Relaxed structures: ZnO2

The amount of Fe in ZnO2 was varied, by putting it in place of one Zn atom in cells of 48, 24 and 12 atoms. In each cell the atoms and the lattice relaxed.

ZnO2 (Pa-3), relaxed in LDA+U (Quantum ESPRESSO):
{"group": "Pa-3", "cell": {"a": 4.82}, "sites": [["O", "8c", 0.0877, 0.5877, 0.9123], ["Zn", "4a", 0, 0, 0]]}

ZnO2 (Pa-3), relaxed in rSCAN (VASP):
{"group": "Pa-3", "cell": {"a": 4.87}, "sites": [["O", "8c", 0.0881, 0.5881, 0.9119], ["Zn", "4a", 0, 0, 0]]}

ZnO2 (Pa-3), relaxed in LDA (CP2K):
{"group": "Pa-3", "cell": {"a": 4.827}, "sites": [["O", "8c", 0.0881, 0.5881, 0.9119], ["Zn", "4a", 0, 0, 0]]}

Fe substituting for Zn in ZnO2 (Pa-3), 6.25% Fe, spin-polarized, relaxed in r2SCAN (our DFT code):
{"group": "R-3", "cell": {"a": 13.784, "c": 8.444}, "sites": [["Fe", "3a", 0, 0, 0], ["O", "6c", 0, 0, 0.4123], ["O", "18f", 0.0002, 0.5, 0.5877], ["O", "18f", 0.0245, 0.6371, 0.138], ["O", "18f", 0.0249, 0.136, 0.1372], ["O", "18f", 0.0287, 0.2205, 0.4703], ["O", "18f", 0.054, 0.8571, 0.1966], ["Zn", "9e", 0, 0.5, 0], ["Zn", "18f", 0.0001, 0.7501, 0.0001], ["Zn", "18f", 0.0831, 0.1669, 0.6664]]}

Fe substituting for Zn in ZnO2 (Pa-3), 6.25% Fe, spin-polarized, relaxed in PBEsol (our DFT code):
{"group": "R-3", "cell": {"a": 13.767, "c": 8.432}, "sites": [["Fe", "3a", 0, 0, 0], ["O", "6c", 0, 0, 0.4125], ["O", "18f", 0.0002, 0.5, 0.5875], ["O", "18f", 0.0245, 0.637, 0.1382], ["O", "18f", 0.0252, 0.135, 0.1364], ["O", "18f", 0.0285, 0.2205, 0.4702], ["O", "18f", 0.054, 0.8571, 0.1966], ["Zn", "9e", 0, 0.5, 0], ["Zn", "18f", 0.0001, 0.7503, 0.0001], ["Zn", "18f", 0.083, 0.1668, 0.6666]]}

Fe substituting for Zn in ZnO2 (Pa-3), 12.5% Fe, spin-polarized, relaxed in r2SCAN (our DFT code):
{"group": "R-3", "cell": {"a": 6.892, "c": 16.896}, "sites": [["Fe", "3a", 0, 0, 0], ["O", "6c", 0, 0, 0.2063], ["O", "6c", 0, 0, 0.294], ["O", "18f", 0.0466, 0.7735, 0.5685], ["O", "18f", 0.0503, 0.7788, 0.0685], ["Zn", "3b", 0, 0, 0.5], ["Zn", "9d", 0, 0.5, 0.5], ["Zn", "9e", 0, 0.5, 0]]}

Fe substituting for Zn in ZnO2 (Pa-3), 12.5% Fe, spin-polarized, relaxed in PBEsol (our DFT code):
{"group": "R-3", "cell": {"a": 6.882, "c": 16.861}, "sites": [["Fe", "3a", 0, 0, 0], ["O", "6c", 0, 0, 0.2065], ["O", "6c", 0, 0, 0.294], ["O", "18f", 0.0463, 0.7732, 0.5685], ["O", "18f", 0.051, 0.7813, 0.068], ["Zn", "3b", 0, 0, 0.5], ["Zn", "9d", 0, 0.5, 0.5], ["Zn", "9e", 0, 0.5, 0]]}

Fe substituting for Zn in ZnO2 (Pa-3), 25% Fe, spin-polarized, relaxed in r2SCAN (our DFT code):
{"group": "R-3", "cell": {"a": 6.812, "c": 8.346}, "sites": [["Fe", "3a", 0, 0, 0], ["O", "6c", 0, 0, 0.4125], ["O", "18f", 0.0029, 0.227, 0.8789], ["Zn", "9e", 0, 0.5, 0]]}

Fe substituting for Zn in ZnO2 (Pa-3), 25% Fe, spin-polarized, relaxed in PBEsol (our DFT code):
{"group": "R-3", "cell": {"a": 6.769, "c": 8.316}, "sites": [["Fe", "3a", 0, 0, 0], ["O", "6c", 0, 0, 0.4133], ["O", "18f", 0.0057, 0.2287, 0.8783], ["Zn", "9e", 0, 0.5, 0]]}

Fe substituting for Zn in ZnO2 (Pa-3), 25% Fe, spin-polarized, relaxed in LDA+U (Quantum ESPRESSO):
{"group": "R-3", "cell": {"a": 6.749, "c": 8.3}, "sites": [["Fe", "3a", 0, 0, 0], ["O", "6c", 0, 0, 0.4135], ["O", "18f", 0.0056, 0.2305, 0.8788], ["Zn", "9e", 0, 0.5, 0]]}

Fe substituting for Zn in ZnO2 (Pa-3), 25% Fe, spin-polarized, relaxed in rSCAN (VASP) (doubtful):
{"group": "R-3", "cell": {"a": 6.81, "c": 8.378}, "sites": [["Fe", "3a", 0, 0, 0], ["O", "6c", 0, 0, 0.4117], ["O", "18f", 0.0384, 0.2517, 0.8708], ["Zn", "9e", 0, 0.5, 0]]}

Fe substituting for Zn in ZnO2 (Pa-3), 25% Fe, spin-polarized, relaxed in HSE06 (our DFT code):
{"group": "R-3", "cell": {"a": 6.828, "c": 8.41}, "sites": [["Fe", "3a", 0, 0, 0], ["O", "6c", 0, 0, 0.4143], ["O", "18f", 0.0059, 0.2271, 0.8795], ["Zn", "9e", 0, 0.5, 0]]}
